Relaxed structures: MgZn3S2Se2

Shear strain was applied to MgZn3S2Se2 between [001] and [100]. The strain is the decrease of the right angle between them, in hundredths of a radian. Indices refer to the conventional cell of the ordered crystal (Pm). Only the atoms relaxed in the strained cells.

MgZn3S2Se2 (Pm), relaxed in PBE (GPAW):
{"group": "Pm", "cell": {"a": 6.929, "b": 3.989, "c": 13.065, "beta": 90.03}, "sites": [["Mg", "1a", 0.1549, 0, 0.7456], ["Mg", "1b", 0.337, 0.5, 0.5001], ["S", "1a", 0.161, 0, 0.5584], ["S", "1a", 0.8241, 0, 0.811], ["S", "1b", 0.334, 0.5, 0.31], ["S", "1b", 0.6766, 0.5, 0.566], ["Se", "1a", 0.163, 0, 0.0634], ["Se", "1a", 0.8326, 0, 0.3168], ["Se", "1b", 0.3423, 0.5, 0.8122], ["Se", "1b", 0.668, 0.5, 0.0624], ["Zn", "1a", 0.1736, 0, 0.2538], ["Zn", "1a", 0.8307, 0, 0.9928], ["Zn", "1a", 0.8338, 0, 0.5069], ["Zn", "1b", 0.3339, 0.5, 0.0005], ["Zn", "1b", 0.6587, 0.5, 0.2524], ["Zn", "1b", 0.6758, 0.5, 0.748]]}

MgZn3S2Se2 (Pm), +1.2% shear strain between [001] and [100], relaxed in PBE (GPAW):
{"group": "Pm", "cell": {"a": 6.929, "b": 3.989, "c": 13.065, "beta": 90.66}, "sites": [["Mg", "1a", 0.1559, 0, 0.2545], ["Mg", "1b", 0.3378, 0.5, 0.5], ["S", "1a", 0.1605, 0, 0.4418], ["S", "1a", 0.824, 0, 0.1891], ["S", "1b", 0.3331, 0.5, 0.6901], ["S", "1b", 0.6763, 0.5, 0.4339], ["Se", "1a", 0.1624, 0, 0.9365], ["Se", "1a", 0.8316, 0, 0.6831], ["Se", "1b", 0.342, 0.5, 0.1878], ["Se", "1b", 0.6675, 0.5, 0.9377], ["Zn", "1a", 0.1736, 0, 0.7462], ["Zn", "1a", 0.8313, 0, 0.0073], ["Zn", "1a", 0.8342, 0, 0.4931], ["Zn", "1b", 0.3343, 0.5, 0.9994], ["Zn", "1b", 0.6589, 0.5, 0.7477], ["Zn", "1b", 0.6766, 0.5, 0.2519]]}

MgZn3S2Se2 (Pm), +2.4% shear strain between [001] and [100], relaxed in PBE (GPAW):
{"group": "Pm", "cell": {"a": 6.929, "b": 3.989, "c": 13.066, "beta": 91.35}, "sites": [["Mg", "1a", 0.1569, 0, 0.2546], ["Mg", "1b", 0.3385, 0.5, 0.5001], ["S", "1a", 0.1602, 0, 0.4419], ["S", "1a", 0.8239, 0, 0.1891], ["S", "1b", 0.3322, 0.5, 0.6902], ["S", "1b", 0.676, 0.5, 0.4338], ["Se", "1a", 0.1618, 0, 0.9364], ["Se", "1a", 0.8306, 0, 0.683], ["Se", "1b", 0.3416, 0.5, 0.1877], ["Se", "1b", 0.667, 0.5, 0.9378], ["Zn", "1a", 0.1736, 0, 0.7461], ["Zn", "1a", 0.832, 0, 0.0074], ["Zn", "1a", 0.8346, 0, 0.493], ["Zn", "1b", 0.3347, 0.5, 0.9993], ["Zn", "1b", 0.659, 0.5, 0.7477], ["Zn", "1b", 0.6773, 0.5, 0.2518]]}

MgZn3S2Se2 (Pm), +3.6% shear strain between [001] and [100], relaxed in PBE (GPAW):
{"group": "Pm", "cell": {"a": 6.93, "b": 3.989, "c": 13.067, "beta": 92.03}, "sites": [["Mg", "1a", 0.1579, 0, 0.2547], ["Mg", "1b", 0.3394, 0.5, 0.5002], ["S", "1a", 0.16, 0, 0.442], ["S", "1a", 0.8237, 0, 0.1892], ["S", "1b", 0.3311, 0.5, 0.6902], ["S", "1b", 0.6758, 0.5, 0.4337], ["Se", "1a", 0.1613, 0, 0.9363], ["Se", "1a", 0.8295, 0, 0.6829], ["Se", "1b", 0.3412, 0.5, 0.1876], ["Se", "1b", 0.6665, 0.5, 0.9379], ["Zn", "1a", 0.1735, 0, 0.7461], ["Zn", "1a", 0.8327, 0, 0.0075], ["Zn", "1a", 0.8352, 0, 0.493], ["Zn", "1b", 0.3352, 0.5, 0.9992], ["Zn", "1b", 0.6591, 0.5, 0.7478], ["Zn", "1b", 0.6779, 0.5, 0.2517]]}
